Crystal record: CsRb3Gd4Se8 (R-3m)

This crystal was derived from RbGdSe2 (R-3m) by replacing 25% of the Rb by Cs in an ordered pattern.

Structure relaxed by PBEsol in our DFT code. Also run on that structure: the hybrid HSE06 (VASP). Relaxed separately: the machine-learned potential PET-OMat-S.

Computing times, on virtual CPUs of a shared AMD EPYC server
Method | k-points | One run
PBEsol (our DFT code) | 4×4×4 | 78 s on 2 CPUs
r2SCAN (our DFT code) | 4×4×4 | 48 s on 4 CPUs
HISS (our DFT code) | 2×2×2 | 83 s on 4 CPUs
HSE06 (VASP) | 2×2×2 | not given
PET-OMat-S | n/a | under 1 s on 1 CPU
One run is the wall time to compute the 16-atom cell from scratch, at fixed geometry with those k-points, plus any analysis of its bands, orbitals and charges, which differs between methods. Semilocal runs correct the energies, forces and stresses of HISS (our DFT code) for a coarse k-mesh, and a single run's time leaves them out.

PBEsol: Without U the 4f levels lie too near the Fermi level. HSE06: An open 4f shell can settle in one of several states. Bulk CsRb3Gd4Se8 was computed with parallel spins. At its relaxed geometry under PBEsol, the lower of two antiparallel starts ends within 15 meV per magnetic atom, so the true order is left open.

The crystal is trigonal (R-3m). Its primitive cell in POSCAR format:
CsRb3Gd4Se8
1.0
-4.2216 -7.3121 0
-4.2216 7.3121 0
0 -4.8747 -7.9576
Se Cs Rb Gd
8 1 3 4
Direct
0.7307 0.7671 0.3057
0.7307 0.2693 0.3057
0.2324 0.7676 0.3028
0.2329 0.2693 0.3057
0.7676 0.2324 0.6972
0.7671 0.7307 0.6943
0.2693 0.2329 0.6943
0.2693 0.7307 0.6943
0 0 0
0 0.5 0
0.5 0 0
0.5 0.5 0
0.5 0 0.5
0.5 0.5 0.5
0 0 0.5
0 0.5 0.5

Method | Band gap (eV) | Formation energy (eV/atom) | Spin moment per atom (μB) | Volume per atom (Å³)
PBEsol | 1.33 | −1.747 | 1.75 | 30.71
HSE06 | 2.45 | n/a | 1.75 | n/a
PET-OMat-S | n/a | −1.745 | n/a | 32.48

In PBEsol the valence edge is mainly Se p; the conduction edge is mainly Gd f.

At 0 K, PBEsol finds no imaginary vibration at the zone centre. Its PBEsol energy of mixing from RbGdSe2 and CsGdSe2 in the R-3m structure is +4 meV/atom.